Crystal record: CaV2As2 (P-3m1)

The starting structure is that of CaMn2P2 (P-3m1), with Mn replaced by V and P replaced by As.

Method
PBE: plane-wave DFT (GPAW), gave the structure
PET-OMat-S: machine-learned potential, relaxed for itself

Computing times, on virtual CPUs of a shared server
Method | k-points | One run
PBE (GPAW) | 11×11×5 | 3 min on 2 CPUs
PET-OMat-S | n/a | under 1 s on 1 CPU
One run is the wall time to compute the 5-atom cell from scratch, at fixed geometry with those k-points, plus any analysis of its bands, orbitals and charges, which differs between methods.

The density of states is a broadened average over interpolated bands, and can be 20% or more from the value at the Fermi level itself.

Structure
data_CaV2As2
_symmetry_space_group_name_H-M 'P-3m1'
_symmetry_Int_Tables_number 164
_cell_length_a 3.948
_cell_length_b 3.948
_cell_length_c 7.31
_cell_angle_alpha 90
_cell_angle_beta 90
_cell_angle_gamma 120
loop_
_atom_site_label
_atom_site_fract_x
_atom_site_fract_y
_atom_site_fract_z
Ca1 0 0 0
V1 0.6667 0.3333 0.3982
As1 0.3333 0.6667 0.26

Properties
Property | PBE | PET-OMat-S
Formation energy (eV/atom) | −0.597 | −0.560
Volume per atom (Å³) | 19.73 | 19.73
Bulk modulus (GPa) | 84 | 77
Density of states at E_F (states/eV per atom) | 0.48 | n/a
Shear modulus (GPa) | 35 | 31
Highest phonon at Γ (cm⁻¹) | 324 | 311

It has no band gap in PBE, and the states at the Fermi level are mainly V d.

Stability
At 0 K, PBE finds no imaginary vibration at the zone centre.